Trigonal ZrTaCSn from first principles

This crystal was derived from ZrTaCSn (P-3m1) by rearranging the Zr and Ta atoms into a pattern of space group P3m1.

How was it computed?
VASP relaxed the cell in r2SCAN, with PBE PAW potentials (C, Zr_sv, Sn_d, Ta_pv), a 520 eV cutoff, Gaussian smearing of 0.1 eV. A copy was also relaxed with PBEsol (VASP) and the machine-learned potential MACE-MPA-0.

Computing times, on virtual CPUs of a shared Intel Xeon server
Method | k-points | One run
r2SCAN (VASP) | 11×11×1 | not given
r2SCAN (GPAW) | 11×11×1 | 5.6 min on 8 CPUs
PBEsol (VASP) | 11×11×1 | not given
LAK (VASP) | 11×11×1 | not given
MACE-MPA-0 | n/a | under 1 s on 1 CPU
One run is the wall time to compute the 16-atom cell from scratch, at fixed geometry with those k-points, plus any analysis of its bands, orbitals and charges, which differs between methods.

The formation energy's elemental references include diamond-cubic C. The density of states is a broadened average over interpolated bands, and can be 20% or more from the value at the Fermi level itself.

Where are the atoms?
The crystal is trigonal (P3m1). Its primitive cell in POSCAR format:
ZrTaCSn
1.0
3.2711 0 0
-1.6356 2.8329 0
0 0 28.8337
C Zr Ta Sn
4 4 4 4
Direct
0 0 0.9957
0 0 0.4954
0 0 0.2575
0 0 0.7452
0.3333 0.6667 0.0417
0.3333 0.6667 0.5412
0.3333 0.6667 0.2116
0.6667 0.3333 0.7911
0.6667 0.3333 0.4562
0.6667 0.3333 0.9562
0.3333 0.6667 0.7059
0.6667 0.3333 0.2969
0.3333 0.6667 0.3767
0.3333 0.6667 0.8761
0.6667 0.3333 0.1267
0.6667 0.3333 0.626

What does the calculation predict?
Method | Formation energy (eV/atom) | Volume per atom (Å³) | Bulk modulus (GPa) | Density of states within 0.4 eV of E_F (states/eV per atom)
r2SCAN | −0.653 | 16.70 | n/a | 0.47
PBEsol | −0.668 | 16.34 | n/a | 0.47
MACE-MPA-0 | −0.624 | 16.88 | 162 | n/a

It has no band gap in r2SCAN, and the states at the Fermi level are mainly Ta d and Zr d.

What is known of its stability?
At 0 K, MACE-MPA-0 finds no imaginary vibration in a supercell of 64 atoms. In r2SCAN another ordering, of space group P-3m1, lies 4 meV/atom lower.